Relaxed structures: HfTiNbPd

In HfTiNbPd, every Nb atom was replaced by Zr, Ta or W. Each began in the structure of HfTiNbPd, and the atoms and the lattice relaxed within its symmetry.

HfTiNbPd (P4mm), relaxed in SOGGA11 (VASP):
{"group": "P4mm", "cell": {"a": 3.303, "c": 6.619}, "sites": [["Hf", "1a", 0, 0, 0.9993], ["Nb", "1b", 0.5, 0.5, 0.2659], ["Pd", "1b", 0.5, 0.5, 0.7477], ["Ti", "1a", 0, 0, 0.4998]]}

HfTiZrPd (P4mm), relaxed in PBEsol (our DFT code):
{"group": "P4mm", "cell": {"a": 3.191, "c": 7.226}, "sites": [["Hf", "1a", 0, 0, 0.9789], ["Pd", "1b", 0.5, 0.5, 0.7384], ["Ti", "1a", 0, 0, 0.5297], ["Zr", "1b", 0.5, 0.5, 0.2657]]}

HfTiZrPd (P4mm), relaxed in SOGGA11 (VASP):
{"group": "P4mm", "cell": {"a": 3.246, "c": 7.416}, "sites": [["Hf", "1a", 0, 0, 0.977], ["Pd", "1b", 0.5, 0.5, 0.7409], ["Ti", "1a", 0, 0, 0.5308], ["Zr", "1b", 0.5, 0.5, 0.264]]}

HfTiTaPd (P4mm), relaxed in SOGGA11 (VASP):
{"group": "P4mm", "cell": {"a": 3.273, "c": 6.835}, "sites": [["Hf", "1a", 0, 0, 0.9958], ["Pd", "1b", 0.5, 0.5, 0.7446], ["Ta", "1b", 0.5, 0.5, 0.2653], ["Ti", "1a", 0, 0, 0.507]]}

HfTiWPd (P4mm), relaxed in PBEsol (our DFT code):
{"group": "P4mm", "cell": {"a": 3.224, "c": 6.378}, "sites": [["Hf", "1a", 0, 0, 0.0074], ["Pd", "1b", 0.5, 0.5, 0.7456], ["Ti", "1a", 0, 0, 0.4919], ["W", "1b", 0.5, 0.5, 0.2678]]}

HfTiWPd (P4mm), relaxed in SOGGA11 (VASP):
{"group": "P4mm", "cell": {"a": 3.282, "c": 6.493}, "sites": [["Hf", "1a", 0, 0, 0.0079], ["Pd", "1b", 0.5, 0.5, 0.7484], ["Ti", "1a", 0, 0, 0.49], ["W", "1b", 0.5, 0.5, 0.2664]]}

HfTiWPd (P4mm), held on the lattice of HfTiNbPd, relaxed in r2SCAN (our DFT code):
{"group": "P4mm", "cell": {"a": 3.269, "c": 6.604}, "sites": [["Hf", "1a", 0, 0, 0.0094], ["Pd", "1b", 0.5, 0.5, 0.7468], ["Ti", "1a", 0, 0, 0.4891], ["W", "1b", 0.5, 0.5, 0.2673]]}

HfTiWPd (P4mm), held on the lattice of HfTiNbPd, relaxed in PBEsol (our DFT code):
{"group": "P4mm", "cell": {"a": 3.249, "c": 6.51}, "sites": [["Hf", "1a", 0, 0, 0.0087], ["Pd", "1b", 0.5, 0.5, 0.7458], ["Ti", "1a", 0, 0, 0.4903], ["W", "1b", 0.5, 0.5, 0.2678]]}

HfTiWPd (P4mm), held on the lattice of HfTiNbPd, relaxed in SOGGA11 (VASP):
{"group": "P4mm", "cell": {"a": 3.303, "c": 6.618}, "sites": [["Hf", "1a", 0, 0, 0.0092], ["Pd", "1b", 0.5, 0.5, 0.749], ["Ti", "1a", 0, 0, 0.4882], ["W", "1b", 0.5, 0.5, 0.2662]]}
